Relaxed structures from a DFT study of Er on Zr's site in PbZrO3 (Pbam)

They can include metastable forms and reference structures, such as a clean host or a free molecule. Learned potentials proposed many of the starting structures, and made any amorphous part.

A periodic cell (1 Er, 48 O, 16 Pb and 15 Zr atoms, net moment 1 μB), relaxed in DD-RSH-CAM:
80
Lattice="-5.9157 0 8.2202 5.9157 0 8.2202 0 11.8259 0" pbc="T T T"
O 0.275 2.542 1.749
O -0.132 8.979 1.726
Er 1.404 4.459 2.012
Zr -1.408 7.402 2.065
Zr 1.507 10.361 2.102
O -0.165 5.923 2.267
O -0.101 11.734 2.439
Pb -1.835 4.45 3.97
Pb 1.097 1.486 4.09
O -1.295 1.786 4.102
O -1.663 7.762 4.117
O 1.299 10.04 4.112
O 1.712 4.03 4.199
Pb 1.903 7.358 4.175
Pb -1.131 10.357 4.219
O -2.955 5.949 5.76
O -0.03 11.799 5.846
O 2.95 5.953 5.877
O -2.962 0.014 6.043
O 2.91 0.011 6.018
O 0.021 5.913 6.036
Zr 4.331 1.401 6.127
Zr -4.381 10.401 6.131
Zr -1.555 1.465 6.155
Zr 1.429 4.442 6.163
Zr -1.392 7.338 6.151
Zr 1.534 10.366 6.168
O -0.206 9 6.347
O 0.213 2.805 6.387
O -2.736 3.093 6.368
O 3.186 3.067 6.433
O -3.158 8.785 6.418
O 2.778 8.76 6.373
O -4 4.807 8.112
O 4.668 1.134 8.214
O -1.198 1.263 8.222
Pb -4.953 1.406 8.181
Pb 1.137 1.59 8.21
Pb -1.762 4.292 8.19
Pb 4.1 4.29 8.206
O 1.798 4.629 8.244
O -1.737 7.174 8.214
O 4.139 7.17 8.22
Pb -4.078 7.477 8.21
Pb 1.849 7.515 8.185
Pb -1.178 10.183 8.212
Pb 4.708 10.182 8.197
O 1.179 10.556 8.216
O -4.776 10.894 8.222
O -3.12 8.819 10.017
O 0.288 2.76 10.131
O -2.586 3.145 10.102
O 3.246 3.121 10.123
O 2.753 8.766 10.056
O -0.211 9.026 10.101
Zr -1.568 1.403 10.262
Zr 4.335 1.377 10.303
Zr 1.404 4.48 10.283
Zr -1.408 7.361 10.287
Zr 1.513 10.357 10.267
O 2.86 0.038 10.421
O -3.048 0.063 10.398
O -0.021 5.89 10.385
O -0.039 11.811 10.602
O 2.908 5.944 10.651
O -2.926 6.022 10.7
Pb 1.096 1.518 12.198
Pb -1.871 4.342 12.208
O -1.317 1.798 12.334
O 1.642 4.095 12.323
Pb 1.883 7.394 12.343
O 1.29 10.056 12.341
Pb -1.108 10.278 12.32
O -1.596 7.756 12.362
O -0.046 11.805 14.069
O 0.029 5.889 14.293
Zr 1.475 4.455 14.378
Zr -1.365 7.322 14.39
O 0.259 2.752 14.721
O -0.157 8.992 14.668

A periodic cell (1 Er, 48 O, 16 Pb and 15 Zr atoms, charge +3), relaxed in DD-RSH-CAM:
80
Lattice="-5.9157 0 8.2202 5.9157 0 8.2202 0 11.8259 0" pbc="T T T"
O -0.512 9.243 1.451
O 0.044 2.695 1.646
Zr -1.466 7.452 2.048
Er 1.33 4.476 2.102
O 0.361 6.562 2.59
O 0.08 11.709 2.64
Pb 2.006 7.448 3.776
O -1.357 1.711 4.113
O -1.706 7.73 4.117
Pb -1.307 10.495 4.078
O 1.768 4.111 4.247
O 1.444 9.511 4.176
Pb 1.19 1.46 4.28
Pb -1.885 4.457 4.354
O 2.532 6.536 5.677
O 0.004 11.745 5.789
O 2.755 0.154 5.895
O -3.025 5.898 5.862
O -2.941 11.813 5.997
Zr 4.343 1.413 6.137
O -0.203 5.75 6.065
Zr -1.396 7.388 6.148
Zr -4.301 10.36 6.099
Zr -1.555 1.445 6.154
Zr 1.342 4.473 6.165
Zr 1.545 10.361 6.203
O 0.23 2.794 6.322
O -2.741 3.099 6.297
O -3.09 8.753 6.376
O 3.205 3.075 6.507
O -0.055 8.891 6.484
O 3.279 9.325 6.838
Pb 4.923 10.321 7.863
Pb -1.86 4.322 8.144
Pb -4.117 7.492 8.122
O -1.223 1.297 8.218
Pb -4.709 1.629 8.194
Pb 1.182 1.563 8.244
O -4.146 4.619 8.151
O 1.823 4.78 8.195
O 4.107 7.003 8.203
O -1.748 7.183 8.239
Pb 1.807 7.382 8.241
Pb -1.127 10.188 8.185
O -4.654 10.597 8.221
O 1.183 10.657 8.221
O 4.649 0.631 8.261
Pb 4.142 4.276 8.262
O 3.069 2.905 9.956
O -0.249 9.06 10.083
Zr -1.561 1.394 10.244
O 0.234 2.808 10.197
O -2.695 3.1 10.197
Zr -1.31 7.34 10.234
O -3.302 8.615 10.158
O 2.664 8.63 10.169
Zr -4.408 10.393 10.233
Zr 4.399 1.412 10.324
Zr 1.498 4.463 10.269
O 0.122 5.963 10.335
Zr 1.55 10.371 10.262
O -2.949 11.737 10.407
O 0.039 0.029 10.544
O 3.091 5.844 10.566
O 3.026 11.69 10.555
O -2.849 5.974 10.761
Pb 1.147 1.628 12.105
Pb -1.845 4.241 12.134
Pb -1.152 10.308 12.2
O 1.639 4.105 12.329
Pb 1.861 7.462 12.29
O -1.628 7.843 12.339
O 1.286 10.018 12.333
O -1.305 1.673 12.367
O -0.163 5.835 14.29
O -0.214 11.503 14.282
Zr 1.314 4.462 14.385
Zr -1.404 7.384 14.403
O 0.155 2.723 14.682
O -0.021 8.831 14.749

A periodic cell (1 Er, 48 O, 16 Pb and 15 Zr atoms, charge +2, net moment 1 μB), relaxed in DD-RSH-CAM:
80
Lattice="-5.9157 0 8.2202 5.9157 0 8.2202 0 11.8259 0" pbc="T T T"
O -0.385 9.163 1.654
O 0.1 2.707 1.769
Er 1.353 4.481 2.097
Zr -1.458 7.407 2.079
O 0.356 6.514 2.633
O 0.08 11.729 2.592
Pb 2.006 7.438 3.774
Pb -1.296 10.465 3.999
O -1.332 1.729 4.125
O -1.724 7.739 4.131
Pb 1.142 1.496 4.216
O 1.744 4.058 4.235
O 1.417 9.494 4.157
Pb -1.879 4.422 4.357
O 2.553 6.422 5.625
O -3.032 5.911 5.841
O -0.007 11.742 5.783
O 2.819 0.081 5.952
O -2.952 11.816 6.015
O -0.204 5.756 6.06
Zr -4.341 10.389 6.129
Zr -1.551 1.423 6.154
Zr 4.341 1.404 6.161
Zr 1.348 4.478 6.158
Zr -1.412 7.376 6.159
Zr 1.526 10.343 6.178
O 0.228 2.797 6.338
O -2.719 3.106 6.285
O 3.21 3.11 6.449
O -3.136 8.734 6.36
O -0.09 8.891 6.488
O 3.065 9.055 6.707
Pb 4.824 10.266 7.967
Pb -1.854 4.298 8.149
O -4.138 4.634 8.144
Pb -4.126 7.522 8.128
O 4.711 0.979 8.239
O -1.207 1.286 8.219
Pb -4.795 1.61 8.184
Pb 1.162 1.591 8.248
Pb 4.119 4.267 8.24
O 1.831 4.734 8.19
O 4.149 7.018 8.221
O -1.775 7.181 8.239
Pb 1.839 7.488 8.211
Pb -1.121 10.195 8.194
O -4.619 10.533 8.236
O 1.195 10.623 8.216
O 3.082 2.947 9.988
O 2.713 8.669 10.133
O -0.229 9.049 10.082
O 0.245 2.806 10.177
O -2.675 3.105 10.188
Zr -1.306 7.336 10.233
O -3.277 8.608 10.161
Zr -4.399 10.38 10.234
Zr -1.558 1.394 10.254
Zr 4.397 1.456 10.306
Zr 1.491 4.476 10.267
Zr 1.558 10.387 10.263
O 0.095 5.941 10.351
O -2.931 11.738 10.432
O 0.043 0.018 10.543
O 3.064 11.69 10.494
O 3.085 5.841 10.578
O -2.848 5.975 10.766
Pb 1.114 1.66 12.178
Pb -1.851 4.23 12.177
Pb -1.12 10.316 12.226
O 1.637 4.101 12.326
Pb 1.858 7.479 12.338
O -1.637 7.842 12.322
O 1.306 10.028 12.33
O -1.293 1.697 12.351
O -0.163 5.841 14.275
O -0.144 11.609 14.268
Zr 1.31 4.481 14.382
Zr -1.435 7.391 14.381
O 0.182 2.756 14.611
O -0.092 8.871 14.676

A periodic cell (48 O, 16 Pb and 16 Zr atoms), relaxed in DD-RSH-CAM:
80
Lattice="-5.9157 0 8.2202 5.9157 0 8.2202 0 11.8259 0" pbc="T T T"
O 0.196 2.82 1.868
O -0.217 9 1.936
Zr 1.377 4.476 2.06
Zr -1.411 7.362 2.055
O -0.015 5.909 2.161
O -0.009 11.806 2.4
Pb -1.078 10.324 4.007
O -1.307 1.776 4.118
O 1.636 4.133 4.108
Pb 1.877 7.421 4.095
O -1.67 7.664 4.12
O 1.315 10.041 4.118
Pb 1.071 1.522 4.164
Pb -1.877 4.419 4.209
O -0.01 0.001 5.862
O -2.97 5.883 5.861
O 2.902 5.939 5.905
O -2.974 0.009 6.09
O 2.926 0.015 6.084
O -0.06 5.866 6.054
Zr -4.362 10.401 6.148
Zr -1.562 1.432 6.164
Zr 4.363 1.421 6.161
Zr 1.403 4.484 6.153
Zr -1.42 7.365 6.167
Zr 1.534 10.384 6.156
O 0.21 2.804 6.321
O -2.742 3.103 6.324
O 3.148 3.069 6.361
O -3.155 8.733 6.358
O 2.767 8.761 6.374
O -0.178 8.96 6.398
Pb 4.801 10.245 8.106
O -1.201 1.337 8.23
O 4.72 1.292 8.233
Pb -4.798 1.641 8.192
Pb 1.147 1.665 8.203
Pb -1.847 4.302 8.206
Pb 4.064 4.262 8.198
O -4.159 4.566 8.228
O 1.722 4.577 8.223
O -1.78 7.176 8.228
O 4.14 7.203 8.235
Pb -4.107 7.587 8.202
Pb 1.831 7.558 8.195
Pb -1.116 10.188 8.237
O -4.702 10.472 8.231
O 1.198 10.527 8.236
O 3.138 3.066 10.078
O -3.165 8.727 10.103
O 2.732 8.728 10.138
O -0.225 8.995 10.119
O 0.237 2.784 10.183
O -2.724 3.109 10.169
Zr -1.558 1.421 10.272
Zr 4.372 1.463 10.286
Zr 1.424 4.492 10.285
Zr -1.42 7.334 10.279
Zr -4.368 10.377 10.28
Zr 1.564 10.405 10.277
O 2.959 0.008 10.408
O -0.035 5.879 10.392
O -2.955 11.811 10.38
O -2.976 5.905 10.597
O 2.935 5.911 10.601
O -0.022 11.798 10.574
Pb 1.089 1.624 12.23
Pb -1.893 4.333 12.239
O -1.298 1.751 12.342
O 1.629 4.099 12.343
Pb 1.88 7.468 12.295
O -1.67 7.68 12.336
O 1.298 10.05 12.335
Pb -1.073 10.28 12.277
O -0.055 11.751 14.206
O -0.027 5.891 14.311
Zr 1.38 4.48 14.387
Zr -1.42 7.338 14.384
O 0.199 2.808 14.584
O -0.189 8.955 14.579
